SrZnWO5 (C2/c)

This crystal was modelled from CaZnTeO5 (C2/c) by replacing Ca by Sr, then replacing Te by W.

How was it computed?
The geometry is from HSE06 (our DFT code, 420 eV cutoff) under symmetry constraints. Values from r2SCAN (our DFT code) and the machine-learned potential PET-OMat-S follow a separate relaxation.

Computing times, on virtual CPUs of a shared AMD EPYC server
Method | k-points | One run
HSE06 (our DFT code) | 4×4×3 | 60 s on 2 CPUs
r2SCAN (our DFT code) | 5×5×4 | 82 s on 1 CPU
r2SCAN+D3(BJ)-ATM (our DFT code) | 5×5×4 | 36 s on 1 CPU
HISS (our DFT code) | 3×3×3 | 87 s on 1 CPU
PET-OMat-S | n/a | under 1 s on 1 CPU
One run is the wall time to compute the 16-atom cell from scratch, at fixed geometry with those k-points, plus any analysis of its bands, orbitals and charges, which differs between methods. Semilocal runs correct the energies, forces and stresses of HSE06 (our DFT code) and HISS (our DFT code) for a coarse k-mesh, and a single run's time leaves them out.

Spin-orbit coupling is left out of the properties listed below, though the crystal holds W.

Where are the atoms?
{"space_group": "C2/c (No. 15)", "abc_angstrom": [6.921, 9.309, 7.492], "angles": [90, 114.59, 90], "sites": [["O", "4e", 0, 0.0506, 0.75], ["O", "8f", 0.0888, 0.1925, 0.0844], ["O", "8f", 0.2869, 0.0521, 0.5905], ["Sr", "4e", 0, 0.6724, 0.25], ["Zn", "4e", 0, 0.3103, 0.25], ["W", "4a", 0, 0, 0]]}

Sr has 7 O at 2.55 to 2.64 Å; Zn has 4 O at 1.94 Å; W has 6 O at 1.88 to 1.93 Å.

What does the calculation predict?
Band gap (eV): HSE06 gives 4.08, r2SCAN gives 2.97
Formation energy (eV/atom): HSE06 gives −2.318, r2SCAN gives −2.495
Volume per atom (Å³): HSE06 gives 13.72, r2SCAN gives 13.58, PET-OMat-S gives 14.30
Bulk modulus (GPa): PET-OMat-S gives 94
Harmonic-mean hole mass (m_e): r2SCAN gives 1.14

In HSE06 the gap is direct. In VASP, PBEsol gives a harmonic-mean hole mass of 1.52 m_e (while in our DFT code it gives 1.05 m_e).

What is known of its stability?
At 0 K, HSE06 finds it unstable, with imaginary vibration at the zone centre (down to 162i cm⁻¹).